Crystal record: Co3Pt2Ni (P4/mmm)

This crystal was modelled from Fe3Pt2Ni (P4/mmm; itself made from FePt by substitution) by replacing Fe by Co.

How was it computed?
Structure relaxed by r2SCAN in our DFT code. Relaxed separately: PBEsol (our DFT code) and the machine-learned potential PET-OMat-S.

Computing times, on virtual CPUs of a shared AMD EPYC server
Method | k-points | One run
r2SCAN (our DFT code) | 13×13×3 | 53 s on 1 CPU
PBEsol (our DFT code) | 13×13×3 | 39 s on 1 CPU
r2SCAN+SOC (VASP) | 13×13×3 | not given
r2SCAN+rVV10 (our DFT code) | 13×13×3 | 32 s on 1 CPU
PET-OMat-S | n/a | under 1 s on 1 CPU
PBEsol+DMFT (w2dynamics) | 18×18×4 | not given
One run is the wall time to compute the 6-atom cell from scratch, at fixed geometry with those k-points, plus any analysis of its bands, orbitals and charges, which differs between methods. DMFT's k-points and times are for primitive cells, which can have fewer atoms, and one run covers its bands and all the iterations of its loop.

r2SCAN tends to overstate a metal's moments. The density of states is a broadened average over interpolated bands, and can be 20% or more from the value at the Fermi level itself. Bulk Co3Pt2Ni was computed with parallel spins. At its relaxed geometry under PBEsol, the lower of two antiparallel starts ends about 20 meV per magnetic atom higher, and no other order was tried.

Where are the atoms?
The crystal is tetragonal (P4/mmm). Its primitive cell in POSCAR format:
Co3Pt2Ni
1.0
2.6251 0 0
0 2.6251 0
0 0 10.912
Co Ni Pt
3 1 2
Direct
0 0 0.8472
0 0 0.1528
0 0 0.5
0.5 0.5 0
0.5 0.5 0.3258
0.5 0.5 0.6742

What does the calculation predict?
Formation energy (eV/atom): r2SCAN gives −0.062, PBEsol gives −0.009, PET-OMat-S gives −0.030
Spin moment per atom (μB): r2SCAN gives 1.24, PBEsol gives 1.11
Volume per atom (Å³): r2SCAN gives 12.53, PBEsol gives 12.16, PET-OMat-S gives 12.61
Bulk modulus (GPa): PBEsol gives 244, PET-OMat-S gives 146
Density of states at E_F (states/eV per atom): r2SCAN gives 0.82, PBEsol gives 1.27

It has no band gap in r2SCAN, and the states at the Fermi level are mainly Co d. The hybrid HSE06 in our DFT code has no result, as it relaxes the crystal to another structure. Dynamical mean-field theory (PBEsol+DMFT in w2dynamics; U = 7.3 eV and J = 0.88 eV on Co d; U = 8.5 eV and J = 0.93 eV on Ni d) describes the paramagnet at 600 K. Such results depend on U and J. The paramagnet is a metal whose quasiparticles are damped, so its mass enhancement is rough. It has a mass enhancement of 3.5 and unscreened d moments of up to 1.4 μB.

What is known of its stability?
At 0 K, r2SCAN finds no imaginary vibration at the zone centre.